Relaxed structures: ZnS

Hydrostatic pressure was applied to ZnS. The atoms and the lattice relaxed at each pressure.

ZnS (P63mc), at 2.5 GPa, relaxed in PBEsol (VASP):
{"group": "P6_3mc", "cell": {"a": 3.745, "c": 6.154}, "sites": [["S", "2b", "1/3", "2/3", 0.3744], ["Zn", "2b", "1/3", "2/3", 0.0006]]}

ZnS (P63mc), at 2.5 GPa, relaxed in LDA (GPAW):
{"group": "P6_3mc", "cell": {"a": 3.694, "c": 6.079}, "sites": [["S", "2b", "1/3", "2/3", 0.3742], ["Zn", "2b", "1/3", "2/3", 0.0008]]}

ZnS (P63mc), at 5 GPa, relaxed in LDA (GPAW):
{"group": "P6_3mc", "cell": {"a": 3.664, "c": 6.035}, "sites": [["S", "2b", "1/3", "2/3", 0.374], ["Zn", "2b", "1/3", "2/3", 0.001]]}

ZnS (P63mc), at 10 GPa, relaxed in PBEsol (VASP):
{"group": "P6_3mc", "cell": {"a": 3.652, "c": 6.022}, "sites": [["S", "2b", "1/3", "2/3", 0.3738], ["Zn", "2b", "1/3", "2/3", 0.0012]]}

ZnS (P63mc), at 10 GPa, relaxed in LDA (GPAW):
{"group": "P6_3mc", "cell": {"a": 3.609, "c": 5.961}, "sites": [["S", "2b", "1/3", "2/3", 0.3736], ["Zn", "2b", "1/3", "2/3", 0.0014]]}
